PbGe5Se8 (C2/m)

This crystal was derived from Sn3Se4 (R-3m) by replacing 16.7% of the Sn by Pb in an ordered pattern, then replacing Sn by Ge.

Method
The DFT code relaxed the cell in r2SCAN+rVV10, with the DFT code's soft PAW datasets, plane waves to 500 eV, Gaussian smearing of 0.1 eV. That geometry also served for the hybrid HSE06. A copy was also relaxed with rVV10.

Computing times, on virtual CPUs of a shared AMD EPYC server
Method | k-points | One run
r2SCAN+rVV10 | 8×5×8 | 83 s on 4 CPUs
rVV10 | 8×5×8 | 1.9 min on 2 CPUs
HSE06 | 8×5×8 | 93 s on 16 CPUs
One run is the wall time to compute the 14-atom cell from scratch, at fixed geometry with those k-points, plus any analysis of its bands, orbitals and charges, which differs between methods.

HSE06 tends to make a metal's bands too wide and its moments too large, so a GGA is often nearer to measurement. The density of states is a broadened average over interpolated bands, and can be 20% or more from the value at the Fermi level itself.

Properties
Formation energy (eV/atom): r2SCAN+rVV10 gives −0.210, rVV10 gives −0.211
Volume per atom (Å³): r2SCAN+rVV10 gives 23.06, rVV10 gives 24.60
Density of states within 0.4 eV of E_F (states/eV per atom): r2SCAN+rVV10 gives 0.45, HSE06 gives 0.39, rVV10 gives 0.54

It has no band gap in r2SCAN+rVV10, and the states at the Fermi level are mainly Se p and Ge s. It has none in HSE06 either.

Structure
The crystal is monoclinic, C2/m (No. 12), with a = 25.566 Å, b = 3.806 Å, c = 6.657 Å, β = 94.5°. Its sites are Se 4i (0.1918, 0, 0.067), 4i (0.3071, 0, 0.430), 4i (0.0667, 0, 0.673), 4i (0.5714, 0, 0.209); Pb 2a (0, 0, 0); Ge 2d (0, 1/2, 1/2), 4i (0.3621, 0, 0.115), 4i (0.1400, 0, 0.386).